Relaxed structures: Pb6S5

Films of Pb6S5 with (110) faces were cut to different thicknesses. Each has the bulk's composition, and bare surfaces. The in-plane lattice was held at the bulk's, and all atoms relaxed.

The (110) surface of Pb6S5 (C2/m), 5.9 Å film, relaxed in PBEsol:
11
Lattice="7.1634 0.0006 0 -1.1741 6.9936 0 0 0 17.9482" pbc="T T F"
Pb 3.74 4.191 6.656
S 4.898 6.55 7.218
Pb 0.111 2.349 7.414
S 1.507 4.807 8.119
Pb 3.672 0.55 8.316
S 4.814 3.199 8.974
Pb 5.957 5.847 9.632
S 0.958 1.589 9.829
Pb 2.354 4.047 10.535
S 3.557 6.841 10.73
Pb 5.888 2.206 11.292

The (110) surface of Pb6S5 (C2/m), 5.9 Å film, relaxed in r2SCAN:
11
Lattice="7.2423 -0.0015 0 -1.1891 7.0917 0 0 0 17.9482" pbc="T T F"
Pb 3.996 4.246 6.627
S 4.966 6.672 7.204
Pb 0.154 2.507 7.363
S 1.672 4.825 8.128
Pb 3.728 0.48 8.33
S 4.866 3.242 8.974
Pb 6.004 6.004 9.618
S 0.819 1.66 9.82
Pb 2.336 3.979 10.585
S 3.578 6.904 10.744
Pb 5.737 2.238 11.321

The (110) surface of Pb6S5 (C2/m), 11.8 Å film, relaxed in PBEsol:
22
Lattice="7.1634 0.0006 0 -1.1741 6.9936 0 0 0 23.8241" pbc="T T F"
Pb 3.783 4.357 6.681
S 4.944 6.682 7.147
Pb 0.386 2.383 7.53
S 1.572 4.905 8.171
Pb 3.757 0.705 8.259
S 5.219 3.199 8.689
Pb 6.058 5.888 9.605
S 1.274 1.564 9.958
S 4.789 0.016 10.653
Pb 2.563 4.129 10.653
Pb 6.005 2.492 11.478
Pb 2.449 0.109 12.346
S 3.664 2.586 13.171
Pb 4.716 5.466 13.172
S 0.016 1.037 13.866
Pb 1.221 3.707 14.219
S 2.06 6.396 15.135
Pb 4.696 1.897 15.565
S 5.707 4.69 15.653
Pb 0.904 0.218 16.295
S 2.335 2.913 16.677
Pb 3.497 5.238 17.143

The (110) surface of Pb6S5 (C2/m), 17.6 Å film, relaxed in PBEsol:
33
Lattice="7.1634 0.0006 0 -1.1741 6.9936 0 0 0 29.7001" pbc="T T F"
Pb 3.607 4.266 6.717
S 4.819 6.577 7.19
Pb 0.181 2.32 7.564
S 1.343 4.864 8.054
Pb 3.651 0.591 8.357
S 5.011 3.134 8.796
Pb 6.031 5.798 9.571
S 1.179 1.465 9.925
Pb 2.384 4.085 10.635
S 3.584 6.818 10.774
Pb 6.049 2.385 11.521
Pb 2.414 0.269 12.397
S 3.64 2.821 13.009
Pb 4.862 5.52 13.33
S 0.053 1.141 13.917
Pb 1.218 3.839 14.175
S 2.465 6.397 14.85
Pb 4.886 1.961 15.525
S 6.052 4.658 15.783
Pb 1.242 0.28 16.37
S 2.464 2.979 16.691
Pb 3.691 5.531 17.303
Pb 0.056 3.415 18.179
S 1.346 5.975 18.926
Pb 3.72 1.715 19.065
S 4.926 4.335 19.775
Pb 0.074 0.002 20.129
S 1.094 2.666 20.904
Pb 2.454 5.209 21.343
S 4.761 0.936 21.646
Pb 5.923 3.48 22.137
S 0.112 6.216 22.51
Pb 2.497 1.533 22.983

The (110) surface of Pb6S5 (C2/m), 17.6 Å film, relaxed in r2SCAN:
33
Lattice="7.2423 -0.0015 0 -1.1891 7.0917 0 0 0 29.7001" pbc="T T F"
Pb 3.725 4.379 6.561
S 4.902 6.683 7.082
Pb 0.299 2.434 7.443
S 1.469 4.94 7.959
Pb 3.775 0.633 8.258
S 5.188 3.19 8.583
Pb 6.092 5.931 9.484
S 1.191 1.528 9.842
Pb 2.442 4.167 10.599
S 3.641 6.972 10.668
Pb 6.117 2.459 11.446
Pb 2.481 0.301 12.362
S 3.682 2.854 13.002
Pb 4.938 5.596 13.355
S 0.069 1.148 13.892
Pb 1.258 3.892 14.149
S 2.49 6.485 14.85
Pb 4.912 1.987 15.551
S 6.101 4.731 15.808
Pb 1.232 0.283 16.345
S 2.487 3.025 16.698
Pb 3.689 5.578 17.338
Pb 0.053 3.42 18.254
S 1.34 5.998 19.032
Pb 3.728 1.712 19.101
S 4.979 4.351 19.858
Pb -1.111 7.04 20.216
S 0.982 2.689 21.117
Pb 2.395 5.246 21.443
S 4.701 0.939 21.741
Pb 5.871 3.445 22.257
S 0.078 6.288 22.618
Pb 2.445 1.5 23.139
